Computed properties of CaAuNiP2 (I-4m2)

CaAuNiP2 was derived from BaAgNiP2 (I-4m2; itself made from BaNi2As2 by substitution) by replacing Ba by Ca, then replacing Ag by Au.

How was it computed?
We optimised the atoms and lattice with plane-wave PBEsol in VASP, keeping the symmetry. For comparison we relaxed it with the machine-learned potential MACE-MPA-0.

Computing times, on virtual CPUs of a shared server
Method | k-points | One run
PBEsol (VASP) | 10×10×10 | 1.7 min on 1 CPU
r2SCAN (VASP) | 10×10×10 | 6.8 min on 2 CPUs
MACE-MPA-0 | n/a | under 1 s on 1 CPU
One run is the wall time to compute the 5-atom cell from scratch, at fixed geometry with those k-points, plus any analysis of its bands, orbitals and charges, which differs between methods.

The density of states is a broadened average over interpolated bands, and can be 20% or more from the value at the Fermi level itself. The properties listed below are for a state with no moment on Ni. The formation energy's elemental references include orthorhombic P.

Where are the atoms?
The crystal is tetragonal (I-4m2). Its primitive cell in extended XYZ format, in Å:
5
Lattice="-4.0659 0 0 0 4.0659 0 2.0329 -2.0329 -4.8607" pbc="T T T"
P -2.033 2.033 -1.109
P 0 0 -3.752
Ni -2.033 0 -2.43
Au 0 2.033 -2.43
Ca 0 0 0

What does the calculation predict?
Property | Method and value
Formation energy (eV/atom) | PBEsol gives −0.610, MACE-MPA-0 gives −0.546
Volume per atom (Å³) | PBEsol gives 16.07, MACE-MPA-0 gives 16.82
Density of states at E_F (states/eV per atom) | PBEsol gives 0.28
Highest phonon at Γ (cm⁻¹) | MACE-MPA-0 gives 350

It has no band gap in PBEsol.

What is known of its stability?
At 0 K, local-orbital BLYP in the program SIESTA finds it unstable, with imaginary vibration at the zone centre (down to 43i cm⁻¹).